Relaxed structures: NbMo

A uniaxial stress strained NbMo along [110]. Positive strain is tensile. The atoms and the rest of the lattice relaxed, so that the only stress is the imposed one.

NbMo (Pm-3m), -1% uniaxial strain along [110], relaxed in PBEsol (GPAW):
{"group": "Cmmm", "cell": {"a": 4.469, "b": 4.539, "c": 3.197}, "sites": [["Mo", "2a", 0, 0, 0], ["Nb", "2c", 0, 0.5, 0.5]]}

NbMo (Pm-3m), -2% uniaxial strain along [110], relaxed in PBEsol (GPAW):
{"group": "Cmmm", "cell": {"a": 4.424, "b": 4.564, "c": 3.202}, "sites": [["Mo", "2a", 0, 0, 0], ["Nb", "2c", 0, 0.5, 0.5]]}

NbMo (Pm-3m), -3% uniaxial strain along [110], relaxed in PBEsol (GPAW):
{"group": "Cmmm", "cell": {"a": 4.379, "b": 4.59, "c": 3.209}, "sites": [["Mo", "2a", 0, 0, 0], ["Nb", "2c", 0, 0.5, 0.5]]}

NbMo (Pm-3m), -3% uniaxial strain along [110], relaxed in AM05 (VASP):
{"group": "Cmmm", "cell": {"a": 4.376, "b": 4.587, "c": 3.207}, "sites": [["Mo", "2a", 0, 0, 0], ["Nb", "2c", 0, 0.5, 0.5]]}

NbMo (Pm-3m), -3% uniaxial strain along [110], relaxed in r2SCAN (VASP):
{"group": "Cmmm", "cell": {"a": 4.416, "b": 4.638, "c": 3.234}, "sites": [["Mo", "2a", 0, 0, 0], ["Nb", "2c", 0, 0.5, 0.5]]}

NbMo (Pm-3m), -3% uniaxial strain along [110], relaxed in optB88-vdW (CP2K):
{"group": "Cmmm", "cell": {"a": 4.442, "b": 4.658, "c": 3.256}, "sites": [["Mo", "2a", 0, 0, 0], ["Nb", "2c", 0, 0.5, 0.5]]}

NbMo (Pm-3m), -3% uniaxial strain along [110], other dimensions held, relaxed in PBEsol (GPAW):
{"group": "Cmmm", "cell": {"a": 4.379, "b": 4.514, "c": 3.192}, "sites": [["Mo", "2a", 0, 0, 0], ["Nb", "2c", 0, 0.5, 0.5]]}
